Orthorhombic CsMnOF3 from first principles

The starting structure is that of CsVOF3 (Pbam), with V replaced by Mn.

Method
VASP relaxed the atoms and the lattice in PBE+U, with PBE PAW potentials (O, F, Mn_pv, Cs_sv), a 520 eV cutoff, Gaussian smearing of 0.05 eV, U = 3.9 eV on Mn d and 3×2×6 k-points along the computed cell's own vectors. r2SCAN was run once at that geometry, with no U, from the same starting spins. The spins are collinear and spin–orbit coupling is left out, so no moment has an orbital part. An atom's moment is the part within a sphere round it, so the atoms' moments needn't add up to the cell's. In a test, such moments on V to Ni lay typically 0.2 to 0.4 μB from measured ordered moments. In a test, a search of spin orders like the one below ended with antiparallel spins for three in four known antiferromagnets, and with parallel ones for seven in eight ferromagnets.

Computing times, on virtual CPUs of a shared Intel Xeon server
Method | k-points | Work | Runs | Total CPU time
PBE+U (VASP) | 3×2×6 | 1 cell of 24 atoms, relaxed | 15 | 14 h
r2SCAN (VASP) | 3×2×6 | 1 cell of 24 atoms, fixed geometry | 1 | 2.2 h
A total includes any relaxation, mostly from another method's geometry, and further runs for band edges, spin states, other properties or references, whose cells and meshes can differ.

The atoms moved far, or the cell changed much in shape, as it relaxed. So its bonds may not be those of the starting structure. In a metal, r2SCAN tends to overstate moments. The PBE+U formation energy is against the pure elements, each relaxed by the same method but with no U on Mn. It includes the fitted corrections of Wang et al. (2021) that the Materials Project uses: −0.687 eV for each O, −0.462 eV for each F and −1.668 eV for each Mn. In a test on known compounds, such values lay typically 0.05 eV per atom from measured enthalpies, and over 0.18 in one case of ten. It doesn't show whether the crystal is stable against other compounds.

Results
Property | Method and value
Net spin moment of the 24-atom cell | PBE+U gives 12.00 μB, r2SCAN gives 12.00 μB
Formation energy | PBE+U gives −2.455 eV/atom
Volume | PBE+U gives 17.60 Å³ per atom

In PBE+U the state given has antiparallel spins that don't cancel, and no gap or one of under 0.1 eV. Its spins started with sizes of 5 μB on Mn. The crystal was first relaxed from a start with parallel spins, and two other patterns of signs were then tried at that geometry. The first state is the one given. The nearest other had antiparallel spins that cancel, and lay within 1 meV per atom of Mn of it, above or below. So small a difference leaves the true order open. The relaxation kept the symmetry of the atoms and their starting spins. Any distortions of under 0.02 Å were then averaged out.

Structure
The crystal is orthorhombic, Pbam (No. 55), with a = 7.809 Å, b = 13.024 Å, c = 4.154 Å. These and the sites are of the conventional cell, and the computed one has 24 atoms.

Element | Site | Position | Spin moment in PBE+U (μB) | Spin moment in r2SCAN (μB)
O | 4g | 0.3878, 0.0361, 0 | −0.79 | −0.63
F | 4g | 0.0387, 0.0943, 0 | 0.00 | 0.02
F | 4h | 0.3063, 0.4596, 1/2 | 0.03 | 0.02
F | 4g | 0.2136, 0.3227, 0 | 0.01 | 0.02
Mn | 4g | 0.3048, 0.4621, 0 | 3.80 | 3.55
Cs | 4h | 0.4415, 0.2099, 1/2 | −0.01 | 0.00